Relaxed structures: Ti4TaNb3C8

One point defect at a time was put into Ti4TaNb3C8: Ti vacancy (site 1 of 2); Nb vacancy (site 1 of 2). The perfect cell has 48 atoms. Its lattice was held, and the atoms relaxed.

Ti4TaNb3C8 (C2/m), relaxed in r2SCAN:
{"group": "C2/m", "cell": {"a": 10.313, "b": 3.119, "c": 10.804, "beta": 100.06}, "sites": [["C", "4i", 0.1265, 0.5, 0.4387], ["C", "4i", 0.1276, 0, 0.687], ["C", "4i", 0.1279, 0, 0.1881], ["C", "4i", 0.128, 0.5, 0.9379], ["Nb", "2a", 0, 0, 0], ["Nb", "4i", 0.0005, 0.5, 0.7506], ["Ta", "2c", 0, 0, 0.5], ["Ti", "4i", 0.2497, 0, 0.3747], ["Ti", "4i", 0.2498, 0.5, 0.125]]}

Ti4TaNb3C8 (C2/m), relaxed in PBEsol:
{"group": "C2/m", "cell": {"a": 10.237, "b": 3.097, "c": 10.727, "beta": 100.05}, "sites": [["C", "4i", 0.1272, 0.5, 0.4385], ["C", "4i", 0.128, 0, 0.6873], ["C", "4i", 0.1282, 0, 0.1881], ["C", "4i", 0.1283, 0.5, 0.938], ["Nb", "2a", 0, 0, 0], ["Nb", "4i", 0.0004, 0.5, 0.7505], ["Ta", "2c", 0, 0, 0.5], ["Ti", "4i", 0.2497, 0, 0.3747], ["Ti", "4i", 0.2499, 0.5, 0.125]]}

Ti4TaNb3C8 (C2/m), relaxed in r2SCAN+D3(BJ)-ATM:
{"group": "C2/m", "cell": {"a": 10.29, "b": 3.112, "c": 10.78, "beta": 100.06}, "sites": [["C", "4i", 0.1267, 0.5, 0.4387], ["C", "4i", 0.1277, 0, 0.687], ["C", "4i", 0.128, 0, 0.1881], ["C", "4i", 0.1281, 0.5, 0.9379], ["Nb", "2a", 0, 0, 0], ["Nb", "4i", 0.0005, 0.5, 0.7506], ["Ta", "2c", 0, 0, 0.5], ["Ti", "4i", 0.2497, 0, 0.3747], ["Ti", "4i", 0.2498, 0.5, 0.1249]]}

A neutral Ti vacancy (site 1 of 2) in Ti4TaNb3C8 (C2/m), 48-atom cell, relaxed in r2SCAN:
47
Lattice="5.1564 4.6781 -0.0003 -5.1564 4.6781 0.0003 -1.8866 0 10.6378" pbc="T T T"
Nb 0.085 3.157 0.021
Nb 5.112 4.678 0.043
Nb 0.085 6.199 0.021
C -1.386 1.605 0.638
C -1.386 7.751 0.638
C -1.413 4.678 0.662
Ti -2.819 3.09 1.329
Ti -2.819 6.266 1.329
C 0.913 3.072 2.026
C -4.217 4.678 2
C 0.913 6.284 2.026
Nb -0.564 1.521 2.626
Nb -0.434 4.678 2.607
Nb -0.564 7.835 2.626
C -1.926 3.111 3.322
C -1.926 6.245 3.322
C 3.267 4.678 3.402
Ti 1.837 3.13 3.946
Ti 1.837 6.227 3.946
Ti -3.313 4.678 3.964
C 0.467 1.557 4.675
C 0.476 4.678 4.653
C 0.467 7.8 4.675
Ta -0.953 3.111 5.292
Ta -6.1 4.678 5.344
Ta -0.953 6.245 5.292
C -2.365 1.56 5.985
C -2.367 4.678 5.957
C -2.365 7.796 5.985
Ti -3.754 3.11 6.653
Ti 1.404 4.678 6.652
Ti -3.754 6.246 6.653
C 0.022 3.118 7.296
C -5.132 4.678 7.322
C 0.022 6.238 7.296
Nb -1.399 1.566 8.017
Nb -1.41 4.678 7.959
Nb -1.399 7.79 8.017
C -2.838 3.122 8.629
C 2.307 4.678 8.648
C -2.838 6.235 8.629
Ti 0.961 3.128 9.342
Ti -4.201 4.678 9.333
Ti 0.961 6.229 9.342
C -0.469 4.678 9.906
C -0.43 1.567 9.987
C -0.43 7.789 9.987

A neutral Ti vacancy (site 1 of 2) in Ti4TaNb3C8 (C2/m), 48-atom cell, relaxed in PBEsol:
47
Lattice="5.1185 4.6448 0 -5.1185 4.6448 0 -1.8721 0 10.5624" pbc="T T T"
Nb 0.073 3.131 0.017
Nb 5.079 4.645 0.036
Nb 0.073 6.159 0.017
C -1.389 1.586 0.637
C -1.389 7.704 0.637
C -1.409 4.645 0.656
Ti -2.796 3.075 1.32
Ti -2.796 6.215 1.32
C 0.919 3.058 2.007
C -4.178 4.645 1.985
C 0.919 6.231 2.007
Nb -0.546 1.514 2.615
Nb -0.434 4.645 2.597
Nb -0.546 7.776 2.615
C -1.91 3.092 3.296
C -1.91 6.198 3.296
C 3.236 4.645 3.36
Ti 1.829 3.104 3.925
Ti -3.282 4.645 3.939
Ti 1.829 6.186 3.925
C 0.473 1.545 4.637
C 0.481 4.645 4.622
C 0.473 7.744 4.637
Ta -0.942 3.09 5.259
Ta -6.052 4.645 5.305
Ta -0.942 6.199 5.259
C -2.354 1.548 5.941
C -2.356 4.645 5.919
C -2.354 7.741 5.941
Ti -3.726 3.089 6.606
Ti 1.393 4.645 6.605
Ti -3.726 6.2 6.606
C 0.025 3.096 7.251
C -5.092 4.645 7.271
C 0.025 6.193 7.251
Nb -1.402 4.645 7.903
Nb -1.393 1.553 7.954
Nb -1.393 7.736 7.954
C -2.823 3.1 8.571
C 2.285 4.645 8.584
C -2.823 6.19 8.571
Ti 0.949 3.102 9.269
Ti -4.177 4.645 9.263
Ti 0.949 6.188 9.269
C -0.428 1.553 9.916
C -0.458 4.645 9.853
C -0.428 7.737 9.916

A neutral Ti vacancy (site 1 of 2) in Ti4TaNb3C8 (C2/m), 48-atom cell, relaxed in r2SCAN+D3(BJ)-ATM:
47
Lattice="5.1448 4.6681 -0.0003 -5.1448 4.6681 0.0003 -1.8824 0 10.6146" pbc="T T T"
Nb 0.084 3.15 0.021
Nb 5.1 4.668 0.042
Nb 0.084 6.186 0.021
C -1.386 1.6 0.637
C -1.386 7.736 0.637
C -1.411 4.668 0.66
Ti -2.812 3.084 1.326
Ti -2.812 6.252 1.326
C 0.914 3.067 2.021
C -4.206 4.668 1.996
C 0.914 6.27 2.021
Nb -0.561 1.518 2.621
Nb -0.433 4.668 2.602
Nb -0.561 7.818 2.621
C -1.922 3.105 3.314
C -1.922 6.231 3.314
C 3.257 4.668 3.392
Ti 1.834 3.123 3.937
Ti 1.834 6.213 3.937
Ti -3.305 4.668 3.956
C 0.476 4.668 4.644
C 0.468 1.553 4.664
C 0.468 7.783 4.664
Ta -0.95 3.104 5.281
Ta -6.087 4.668 5.332
Ta -0.95 6.232 5.281
C -2.363 4.668 5.944
C -2.361 1.557 5.972
C -2.361 7.78 5.972
Ti -3.746 3.104 6.639
Ti 1.4 4.668 6.637
Ti -3.746 6.233 6.639
C 0.022 3.112 7.281
C -5.12 4.668 7.307
C 0.022 6.225 7.281
Nb -1.407 4.668 7.942
Nb -1.396 1.562 7.999
Nb -1.396 7.774 7.999
C -2.833 3.115 8.611
C 2.301 4.668 8.629
C -2.833 6.221 8.611
Ti 0.958 3.121 9.321
Ti -4.192 4.668 9.313
Ti 0.958 6.215 9.321
C -0.466 4.668 9.887
C -0.429 1.563 9.965
C -0.429 7.773 9.965

A neutral Nb vacancy (site 1 of 2) in Ti4TaNb3C8 (C2/m), 48-atom cell, relaxed in r2SCAN:
{"group": "C2/m", "cell": {"a": 10.313, "b": 9.356, "c": 10.804, "beta": 100.06}, "sites": [["C", "4i", 0.1255, 0.5, 0.437], ["C", "4i", 0.1283, 0, 0.6884], ["C", "4i", 0.1296, 0, 0.196], ["C", "4i", 0.1307, 0.5, 0.9382], ["C", "8j", 0.1263, 0.3319, 0.1874], ["C", "8j", 0.1263, 0.1664, 0.4397], ["C", "8j", 0.1276, 0.3336, 0.686], ["C", "8j", 0.13, 0.1714, 0.9355], ["Nb", "4g", 0, 0.327, 0], ["Nb", "4i", 0.0045, 0.5, 0.7537], ["Nb", "8j", 0.004, 0.1637, 0.758], ["Ta", "2c", 0, 0, 0.5], ["Ta", "4h", 0, 0.3322, 0.5], ["Ti", "4i", 0.2484, 0, 0.8788], ["Ti", "4i", 0.2488, 0, 0.3768], ["Ti", "8j", 0.2431, 0.1622, 0.1229], ["Ti", "8j", 0.2481, 0.3325, 0.3716]]}

A neutral Nb vacancy (site 1 of 2) in Ti4TaNb3C8 (C2/m), 48-atom cell, relaxed in PBEsol:
{"group": "C2/m", "cell": {"a": 10.237, "b": 9.29, "c": 10.727, "beta": 100.05}, "sites": [["C", "4i", 0.1265, 0.5, 0.4373], ["C", "4i", 0.1284, 0, 0.6884], ["C", "4i", 0.1297, 0, 0.1945], ["C", "4i", 0.1305, 0.5, 0.9384], ["C", "8j", 0.127, 0.1664, 0.4392], ["C", "8j", 0.1271, 0.3322, 0.1875], ["C", "8j", 0.1279, 0.3335, 0.6867], ["C", "8j", 0.1296, 0.1704, 0.9359], ["Nb", "4g", 0, 0.328, 0], ["Nb", "4i", 0.0034, 0.5, 0.7532], ["Nb", "8j", 0.0032, 0.1642, 0.7569], ["Ta", "2c", 0, 0, 0.5], ["Ta", "4h", 0, 0.3323, 0.5], ["Ti", "4i", 0.2483, 0, 0.8782], ["Ti", "4i", 0.2494, 0, 0.3769], ["Ti", "8j", 0.2441, 0.1626, 0.1233], ["Ti", "8j", 0.2485, 0.3327, 0.3721]]}

A neutral Nb vacancy (site 1 of 2) in Ti4TaNb3C8 (C2/m), 48-atom cell, relaxed in r2SCAN+D3(BJ)-ATM:
{"group": "C2/m", "cell": {"a": 10.29, "b": 9.336, "c": 10.78, "beta": 100.06}, "sites": [["C", "4i", 0.1257, 0.5, 0.4371], ["C", "4i", 0.1284, 0, 0.6884], ["C", "4i", 0.1296, 0, 0.1957], ["C", "4i", 0.1307, 0.5, 0.9383], ["C", "8j", 0.1264, 0.3319, 0.1874], ["C", "8j", 0.1264, 0.1664, 0.4397], ["C", "8j", 0.1277, 0.3336, 0.6861], ["C", "8j", 0.13, 0.1712, 0.9356], ["Nb", "4g", 0, 0.327, 0], ["Nb", "4i", 0.0043, 0.5, 0.7536], ["Nb", "8j", 0.0039, 0.1637, 0.758], ["Ta", "2c", 0, 0, 0.5], ["Ta", "4h", 0, 0.3322, 0.5], ["Ti", "4i", 0.2483, 0, 0.8787], ["Ti", "4i", 0.2489, 0, 0.3768], ["Ti", "8j", 0.2432, 0.1623, 0.1229], ["Ti", "8j", 0.2481, 0.3325, 0.3717]]}
